Crystal record: TiZr2Ta5Si4 (Cmm2)

TiZr2Ta5Si4 was built from HfZr2Ta5Si4 (Cmm2; itself made from Ta2Si by substitution) by replacing Hf by Ti.

Method
Structure relaxed by r2SCAN in the program VASP. Also run on that structure: LDA (GPAW). Relaxed separately: the machine-learned potential MACE-MPA-0.

Computing times, on virtual CPUs of a shared Intel Xeon server
Method | k-points | One run
r2SCAN (VASP) | 8×8×4 | not given
r2SCAN (GPAW) | 8×8×4 | 9.8 min on 8 CPUs
LDA (GPAW) | 8×8×4 | 5.1 min on 8 CPUs
revTPSS (VASP) | 8×8×4 | not given
MACE-MPA-0 | n/a | under 1 s on 1 CPU
One run is the wall time to compute the 12-atom cell from scratch, at fixed geometry with those k-points, plus any analysis of its bands, orbitals and charges, which differs between methods.

The density of states is a broadened average over interpolated bands, and can be 20% or more from the value at the Fermi level itself.

Properties
Formation energy (eV/atom): r2SCAN gives −0.659, MACE-MPA-0 gives −0.618
Volume per atom (Å³): r2SCAN gives 16.68, MACE-MPA-0 gives 16.86
Bulk modulus (GPa): MACE-MPA-0 gives 185
Density of states within 0.4 eV of E_F (states/eV per atom): r2SCAN gives 0.56, LDA gives 0.61

It has no band gap in r2SCAN.

Stability
At 0 K, MACE-MPA-0 finds no imaginary vibration in a supercell of 48 atoms.

Structure
The crystal is orthorhombic (Cmm2). Its primitive cell in extended XYZ format, in Å:
12
Lattice="2.5518 -4.477 0 2.5518 4.477 0 0 0 8.7583" pbc="T T T"
Si 1.276 -2.238 0.019
Si 1.276 2.238 0.019
Si 1.276 2.238 4.409
Si 1.276 -2.238 4.409
Zr 2.552 0 7.929
Zr 0 0 3.59
Ti 2.552 0 5.105
Ta 2.552 3.052 6.581
Ta 2.552 -3.052 6.581
Ta 2.552 -1.43 2.2
Ta 2.552 1.43 2.2
Ta 0 0 0.748